Relaxed structures: Ge2SiN4

In Ge2SiN4, one Si atom in 8 was replaced by In or Sb. All runs used one cell of 56 atoms, in which the atoms and the lattice relaxed.

In substituting for Si in Ge2SiN4 (Fd-3m), 1 in 8, relaxed in PBEsol (VASP):
{"group": "P-43m", "cell": {"a": 8.14}, "sites": [["Ge", "4e", 0.1244, 0.1244, 0.1244], ["Ge", "12i", 0.1208, 0.3715, 0.3715], ["In", "1b", 0.5, 0.5, 0.5], ["N", "4e", 0.1211, 0.1211, 0.8789], ["N", "4e", 0.3534, 0.3534, 0.3534], ["N", "12i", 0.1227, 0.3791, 0.6209], ["N", "12i", 0.125, 0.125, 0.3704], ["Si", "3d", 0, 0, 0.5], ["Si", "4e", 0.2499, 0.2499, 0.7501]]}

Sb substituting for Si in Ge2SiN4 (Fd-3m), 1 in 8, relaxed in PBEsol (VASP):
{"group": "P-43m", "cell": {"a": 8.136}, "sites": [["Ge", "4e", 0.1241, 0.1241, 0.1241], ["Ge", "12i", 0.1184, 0.3718, 0.3718], ["N", "4e", 0.1214, 0.1214, 0.8786], ["N", "4e", 0.3585, 0.3585, 0.3585], ["N", "12i", 0.124, 0.3795, 0.6205], ["N", "12i", 0.1267, 0.1267, 0.3708], ["Sb", "1b", 0.5, 0.5, 0.5], ["Si", "3d", 0, 0, 0.5], ["Si", "4e", 0.2496, 0.2496, 0.7504]]}
